Nb4Ir3P8 (P-4m2)

Nb4Ir3P8 was modelled from Ti4Ni3P8 (P-4m2; itself made from Hf4Ni3As8 by substitution) by replacing Ti by Nb, then replacing Ni by Ir.

How was it computed?
The geometry is from PBE (GPAW, 600 eV cutoff) under symmetry constraints. Values from the machine-learned potential PET-OMat-S follow a separate relaxation.

Computing times, on virtual CPUs of a shared server
Method | k-points | One run
PBE (GPAW) | 8×8×2 | 2.6 min on 8 CPUs
PET-OMat-S | n/a | under 1 s on 1 CPU
One run is the wall time to compute the 15-atom cell from scratch, at fixed geometry with those k-points, plus any analysis of its bands, orbitals and charges, which differs between methods.

A machine-learned potential finds that this structure, once disturbed, distorts and gains at least 63 meV per atom. The density of states is a broadened average over interpolated bands, and can be 20% or more from the value at the Fermi level itself. The formation energy's elemental references include orthorhombic P.

Where are the atoms?
The crystal is tetragonal, P-4m2 (No. 115), with a = 3.681 Å, c = 17.098 Å. Its sites are P 2g (0, 1/2, 0.0807), 2g (1/2, 0, 0.4098), 2e (0, 0, 0.2467), 2f (1/2, 1/2, 0.2472); Nb 2g (1/2, 0, 0.1402), 2g (0, 1/2, 0.3549); Ir 1d (0, 0, 1/2), 1b (1/2, 1/2, 0), 1c (1/2, 1/2, 1/2).

What does the calculation predict?
Property | PBE | PET-OMat-S
Formation energy (eV/atom) | −0.492 | −0.461
Volume per atom (Å³) | 15.45 | 15.61
Density of states within 0.4 eV of E_F (states/eV per atom) | 0.44 | n/a

It has no band gap in PBE, and the states at the Fermi level are mainly Nb d and Ir d.

What is known of its stability?
At 0 K, PET-OMat-S finds it unstable, with imaginary vibration at the zone centre (down to 128i cm⁻¹).